Relaxed structures: SrCeI4

In SrCeI4, one Sr atom in 4 was replaced by Na or Lu. All runs used one cell of 24 atoms, in which the atoms and the lattice relaxed.

SrCeI4 (C2/c), spin-polarized, relaxed in r2SCAN (VASP) (doubtful):
{"group": "C2/c", "cell": {"a": 10.356, "b": 14.985, "c": 7.56, "beta": 124.79}, "sites": [["Ce", "4e", 0, 0.4984, 0.25], ["I", "8f", 0.123, 0.3223, 0.0879], ["I", "8f", 0.1942, 0.0614, 0.2612], ["Sr", "4e", 0, 0.1355, 0.75]]}

Lu substituting for Sr in SrCeI4 (C2/c), 1 in 4, spin-polarized, relaxed in PBEsol (our DFT code):
24
Lattice="0.7938 -7.383 5.9708 0.7938 7.383 5.9708 -9.9507 0 0.2699" pbc="T T T"
I -2.919 -0.832 1.469
Ce -6.021 0.102 1.661
I -9.122 -0.832 1.854
I -7.87 2.654 2.78
I -6.198 -2.471 3.691
Sr -3.11 -1.957 4.494
I -1.13 0.98 4.623
I -4.887 1.079 4.649
Ce -7.976 0.041 4.784
Sr -8.138 5.426 4.8
I 0.001 -2.6 5.42
I -5.049 4.912 5.602
I -3.378 -4.729 6.514
I -7.976 2.496 7.01
Sr -0.252 -5.32 7.497
Ce -0.252 -0.021 7.497
I -7.094 -1.09 7.633
I -3.36 -1.09 7.631
Lu -5.227 1.257 7.632
I -2.478 2.496 8.255
I -0.505 -2.6 9.574
I 0.627 0.98 10.371
Ce -2.478 0.041 10.481
I -5.567 1.079 10.616
